Relaxed structures: Fe3Sn

In Fe3Sn, a fraction x of the Sn atoms was replaced by Si. Every composition used one cell of 12 atoms with 3 of these sites, and the atoms and the lattice relaxed.

Fe3Sn (Immm), spin-polarized, relaxed in PBEsol:
{"group": "Immm", "cell": {"a": 4.181, "b": 4.182, "c": 5.917}, "sites": [["Fe", "2a", 0, 0, 0], ["Fe", "4j", 0, 0.5, 0.2501], ["Sn", "2c", 0, 0, 0.5]]}

Fe9Sn2Si (Immm), spin-polarized, relaxed in HSE12s (doubtful):
{"group": "Immm", "cell": {"a": 4.264, "b": 6.708, "c": 12.111}, "sites": [["Fe", "2c", 0, 0, 0.5], ["Fe", "4g", 0, 0.2261, 0], ["Fe", "4i", 0, 0, 0.1693], ["Fe", "8l", 0, 0.2644, 0.3478], ["Si", "2b", 0, 0.5, 0.5], ["Sn", "4j", 0, 0.5, 0.1643]]}

Fe9SnSi2 (Immm), spin-polarized, relaxed in r2SCAN (doubtful):
{"group": "Immm", "cell": {"a": 4.126, "b": 5.685, "c": 12.334}, "sites": [["Fe", "2c", 0, 0, 0.5], ["Fe", "4g", 0, 0.2811, 0], ["Fe", "4i", 0, 0, 0.1644], ["Fe", "8l", 0, 0.2396, 0.3261], ["Si", "4j", 0, 0.5, 0.1714], ["Sn", "2b", 0, 0.5, 0.5]]}

Fe3Si (I4/mmm), spin-polarized, relaxed in PBEsol:
{"group": "I4/mmm", "cell": {"a": 3.91, "c": 5.528}, "sites": [["Fe", "2a", 0, 0, 0], ["Fe", "4d", 0, 0.5, 0.25], ["Si", "2b", 0, 0, 0.5]]}
